Computed properties of Nb2Ni3Co (R-3m)

Nb2Ni3Co was derived from Nb2Fe3Co (R-3m) by replacing Fe by Ni.

Method
r2SCAN: meta-GGA DFT (VASP), gave the structure
PBEsol: plane-wave DFT (Quantum ESPRESSO), relaxed for itself
MACE-MPA-0: machine-learned potential, relaxed for itself

Computing times, on virtual CPUs of a shared AMD EPYC server
Method | k-points | One run
r2SCAN (VASP) | 10×10×10 | not given
PBEsol (Quantum ESPRESSO) | 10×10×10 | 4.7 min on 8 CPUs
MACE-MPA-0 | n/a | under 1 s on 1 CPU
One run is the wall time to compute the 6-atom cell from scratch, at fixed geometry with those k-points, plus any analysis of its bands, orbitals and charges, which differs between methods.

The properties listed below are for a state with no moment on Co or Ni. The density of states is a broadened average over interpolated bands, and can be 20% or more from the value at the Fermi level itself.

Structure
The crystal is trigonal (R-3m). Its primitive cell in POSCAR format:
Nb2Ni3Co
1.0
2.3658 1.3659 3.9075
-2.3658 1.3659 3.9075
0 -2.7318 3.9075
Ni Co Nb
3 1 2
Direct
0 0 0.5
0.5 0 0
0 0.5 0
0 0 0
0.3746 0.3746 0.3746
0.6254 0.6254 0.6254

Properties
Formation energy (eV/atom): r2SCAN gives −0.123, PBEsol gives −0.202, MACE-MPA-0 gives −0.178
Volume per atom (Å³): r2SCAN gives 12.63, PBEsol gives 12.46, MACE-MPA-0 gives 12.97
Bulk modulus (GPa): MACE-MPA-0 gives 220
Density of states at E_F (states/eV per atom): r2SCAN gives 1.50, PBEsol gives 1.55

It has no band gap in r2SCAN, and the states at the Fermi level are mainly Ni d and Nb d.

Stability
At 0 K, MACE-MPA-0 finds no imaginary vibration in a supercell of 48 atoms.